Relaxed structures: SrVSb2

Biaxial strain was applied to SrVSb2 in the (110) plane. Positive strain is tensile. Indices refer to the conventional cell of the ordered crystal (I4/mmm). The atoms and the rest of the lattice relaxed, so that the only stress is the imposed one.

SrVSb2 (I4/mmm), spin-polarized, unstable to distortion according to a learned potential, relaxed in PBEsol:
{"group": "I4/mmm", "cell": {"a": 4.188, "c": 23.695}, "sites": [["Sb", "4c", 0, 0.5, 0], ["Sb", "4e", 0, 0, 0.3229], ["Sr", "4e", 0, 0, 0.1151], ["V", "4d", 0, 0.5, 0.25]]}

SrVSb2 (I4/mmm), -0.5% biaxial strain in the (110) plane, spin-polarized, relaxed in PBEsol:
{"group": "Fmmm", "cell": {"a": 5.894, "b": 5.946, "c": 23.577}, "sites": [["Sb", "8e", 0.25, 0.25, 0], ["Sb", "8i", 0, 0, 0.3232], ["Sr", "8i", 0, 0, 0.1152], ["V", "8f", 0.25, 0.25, 0.25]]}

SrVSb2 (I4/mmm), +0.5% biaxial strain in the (110) plane, spin-polarized, relaxed in PBEsol:
{"group": "F222", "cell": {"a": 5.898, "b": 5.953, "c": 23.814}, "sites": [["Sb", "8g", 0, 0, 0.3227], ["Sb", "8h", 0.25, 0.25, 0.0001], ["Sr", "8g", 0, 0, 0.1152], ["V", "4c", 0.25, 0.25, 0.25], ["V", "4d", 0.25, 0.25, 0.75]]}

SrVSb2 (I4/mmm), +1% biaxial strain in the (110) plane, spin-polarized, relaxed in PBEsol:
{"group": "Fmmm", "cell": {"a": 5.883, "b": 5.983, "c": 23.932}, "sites": [["Sb", "8e", 0.25, 0.25, 0], ["Sb", "8i", 0, 0, 0.3224], ["Sr", "8i", 0, 0, 0.1152], ["V", "8f", 0.25, 0.25, 0.25]]}

SrVSb2 (I4/mmm), +1% biaxial strain in the (110) plane, other dimensions held, spin-polarized, relaxed in PBEsol:
{"group": "Fmmm", "cell": {"a": 5.923, "b": 5.983, "c": 23.932}, "sites": [["Sb", "8e", 0.25, 0.25, 0], ["Sb", "8i", 0, 0, 0.3222], ["Sr", "8i", 0, 0, 0.1153], ["V", "8f", 0.25, 0.25, 0.25]]}
